Relaxed structures: Zr3NO

Shear strain was applied to Zr3NO between [1-100] and [0001]. The strain is the decrease of the right angle between them, in hundredths of a radian. Only the atoms relaxed in the strained cells.

Zr3NO (R-3), relaxed in PBEsol (VASP):
{"group": "R-3", "cell": {"a": 5.589, "c": 15.609}, "sites": [["N", "6c", 0, 0, 0.163], ["O", "6c", 0, 0, 0.339], ["Zr", "18f", 0.0039, 0.3295, 0.7513]]}

Zr3NO (R-3), +1.12% shear strain between [1-100] and [0001], relaxed in r2SCAN (VASP):
{"group": "P-1", "cell": {"a": 5.643, "b": 5.643, "c": 6.135, "alpha": 116.85, "beta": 90.0, "gamma": 120.0}, "sites": [["N", "2i", 0.1627, 0.3256, 0.4888], ["O", "2i", 0.3382, 0.6779, 0.0158], ["Zr", "2i", 0.0775, 0.8338, 0.2547], ["Zr", "2i", 0.2451, 0.823, 0.7449], ["Zr", "2i", 0.4217, 0.4994, 0.2545]]}

Zr3NO (R-3), +1.12% shear strain between [1-100] and [0001], relaxed in PBEsol (VASP):
{"group": "P-1", "cell": {"a": 5.589, "b": 5.589, "c": 6.092, "alpha": 116.77, "beta": 90.0, "gamma": 120.0}, "sites": [["N", "2i", 0.1628, 0.3258, 0.4891], ["O", "2i", 0.3387, 0.6786, 0.0169], ["Zr", "2i", 0.0767, 0.8327, 0.2538], ["Zr", "2i", 0.2453, 0.8229, 0.7456], ["Zr", "2i", 0.4221, 0.4989, 0.2536]]}

Zr3NO (R-3), +2.25% shear strain between [1-100] and [0001], relaxed in r2SCAN (VASP):
{"group": "P-1", "cell": {"a": 5.643, "b": 5.643, "c": 6.104, "alpha": 116.46, "beta": 90.0, "gamma": 120.0}, "sites": [["N", "2i", 0.1625, 0.3253, 0.4888], ["O", "2i", 0.3377, 0.6785, 0.0158], ["Zr", "2i", 0.0772, 0.8344, 0.2547], ["Zr", "2i", 0.2457, 0.8231, 0.7445], ["Zr", "2i", 0.4217, 0.4994, 0.2542]]}

Zr3NO (R-3), +2.25% shear strain between [1-100] and [0001], relaxed in PBEsol (VASP):
{"group": "P-1", "cell": {"a": 5.589, "b": 5.589, "c": 6.061, "alpha": 116.39, "beta": 90.0, "gamma": 120.0}, "sites": [["N", "2i", 0.1626, 0.3256, 0.4892], ["O", "2i", 0.3384, 0.6793, 0.0169], ["Zr", "2i", 0.0765, 0.8334, 0.2536], ["Zr", "2i", 0.2458, 0.8228, 0.745], ["Zr", "2i", 0.4223, 0.499, 0.2533]]}

Zr3NO (R-3), +3.38% shear strain between [1-100] and [0001], relaxed in r2SCAN (VASP):
{"group": "P-1", "cell": {"a": 5.643, "b": 5.644, "c": 6.072, "alpha": 116.07, "beta": 90.0, "gamma": 120.0}, "sites": [["N", "2i", 0.1623, 0.3251, 0.4889], ["O", "2i", 0.3371, 0.6791, 0.0159], ["Zr", "2i", 0.0769, 0.835, 0.2546], ["Zr", "2i", 0.2464, 0.8233, 0.7441], ["Zr", "2i", 0.4218, 0.4993, 0.2539]]}

Zr3NO (R-3), +3.38% shear strain between [1-100] and [0001], relaxed in PBEsol (VASP):
{"group": "P-1", "cell": {"a": 5.589, "b": 5.59, "c": 6.03, "alpha": 115.99, "beta": 90.0, "gamma": 120.0}, "sites": [["N", "2i", 0.1624, 0.3254, 0.4892], ["O", "2i", 0.338, 0.68, 0.0168], ["Zr", "2i", 0.0762, 0.834, 0.2535], ["Zr", "2i", 0.2464, 0.8229, 0.7445], ["Zr", "2i", 0.4225, 0.499, 0.253]]}
